Crystal record: Sc4In2BN7 (I4mm)

Sc4In2BN7 was derived from Sc4In2GaN7 (I4mm; itself made from ScN by substitution) by replacing Ga by B.

r2SCAN: meta-GGA DFT (VASP), gave the structure
PBEsol: plane-wave DFT (VASP), relaxed for itself
MACE-MPA-0: machine-learned potential, relaxed for itself

Computing times, on virtual CPUs of a shared Intel Xeon server
Method | k-points | One run
r2SCAN (VASP) | 10×10×10 | 3.6 min on 12 CPUs
PBEsol (VASP) | 10×10×10 | 3 min on 6 CPUs
MACE-MPA-0 | n/a | under 1 s on 1 CPU
One run is the wall time to compute the 14-atom cell from scratch, at fixed geometry with those k-points, plus any analysis of its bands, orbitals and charges, which differs between methods.

A machine-learned potential finds that this structure, once disturbed, distorts and gains at least 264 meV per atom. The density of states is a broadened average over interpolated bands, and can be 20% or more from the value at the Fermi level itself.

Property | Method and value
Formation energy (eV/atom) | r2SCAN gives −0.977, PBEsol gives −0.904, MACE-MPA-0 gives −0.833
Volume per atom (Å³) | r2SCAN gives 11.37, PBEsol gives 11.16, MACE-MPA-0 gives 11.66
Density of states within 0.4 eV of E_F (states/eV per atom) | r2SCAN gives 0.23, PBEsol gives 0.28

It has no band gap in r2SCAN, and the states at the Fermi level are mainly N p and Sc d.

At 0 K, MACE-MPA-0 finds it unstable, with imaginary vibration at the zone centre (down to 586i cm⁻¹).

The crystal is tetragonal (I4mm). Its primitive cell in POSCAR format:
Sc4In2BN7
1.0
0 2.2991 -2.2991
0 2.2991 2.2991
15.0622 0 -2.2991
N Sc B In
7 4 1 2
Direct
0.925 0.075 0.15
0.3537 0.6463 0.2926
0.7666 0.2334 0.4669
0.2152 0.7848 0.5696
0.6615 0.3385 0.6771
0.0754 0.9246 0.8493
0.499 0.501 0.002
0.0003 0.9997 0.9993
0.4264 0.5736 0.1472
0.8526 0.1474 0.2948
0.1546 0.8454 0.6908
0.7124 0.2876 0.5752
0.2803 0.7197 0.4394
0.5771 0.4229 0.8458